Monoclinic Sc5GeSe2S3 from first principles

Sc5GeSe2S3 was built from Sc5GeSe5 (C2/m) by replacing 60% of the Se by S in an ordered pattern.

Method
We optimised the atoms and lattice with plane-wave r2SCAN, keeping the symmetry. For comparison we relaxed it with the hybrid HSE06 and PBEsol.

Computing times, on virtual CPUs of a shared AMD EPYC server
Method | k-points | One run
r2SCAN | 7×7×5 | 2.4 min on 1 CPU
PBEsol | 7×7×5 | 68 s on 1 CPU
r2SCAN+SOC | 7×7×5 | 98 s on 8 CPUs
HSE06 | 7×7×5 | 1.9 min on 8 CPUs
HSE12s | 7×7×5 | 83 s on 8 CPUs
One run is the wall time to compute the 11-atom cell from scratch, at fixed geometry with those k-points, plus any analysis of its bands, orbitals and charges, which differs between methods.

The formation energy's elemental references include the S8 molecule. HSE06 tends to make a metal's bands too wide and its moments too large, so a GGA is often nearer to measurement. The density of states is a broadened average over interpolated bands, and can be 20% or more from the value at the Fermi level itself.

Structure
Monoclinic, C2/m (No. 12), with a = 11.846 Å, b = 5.366 Å, c = 7.511 Å, β = 107.2°
Sc 2a (0, 0, 0), 4i (0.6616, 0, 0.330), 4i (0.3397, 0, 0.176)
Ge 2b (0, 1/2, 0)
S 2d (0, 1/2, 1/2), 4i (0.8247, 0, 0.152)
Se 4i (0.1639, 0, 0.341)

Properties
Formation energy (eV/atom): r2SCAN gives −1.917, HSE06 gives −1.860, PBEsol gives −1.732
Volume per atom (Å³): r2SCAN gives 20.73, HSE06 gives 20.60, PBEsol gives 19.91
Bulk modulus (GPa): r2SCAN gives 79, PBEsol gives 79
Density of states within 0.4 eV of E_F (states/eV per atom): r2SCAN gives 0.23, HSE06 gives 0.19, PBEsol gives 0.22
Shear modulus (GPa): r2SCAN gives 55, PBEsol gives 54
Debye temperature from elasticity (K): r2SCAN gives 444, PBEsol gives 437

It has no band gap in r2SCAN, and the states at the Fermi level are mainly Sc d. It has none in HSE06 or HSE12s either.

Stability
At 0 K, PBEsol finds no imaginary vibration at the zone centre. Its r2SCAN energy of mixing from Sc5GeSe5 and Sc5GeS5 in the C2/m structure is +13 meV/atom.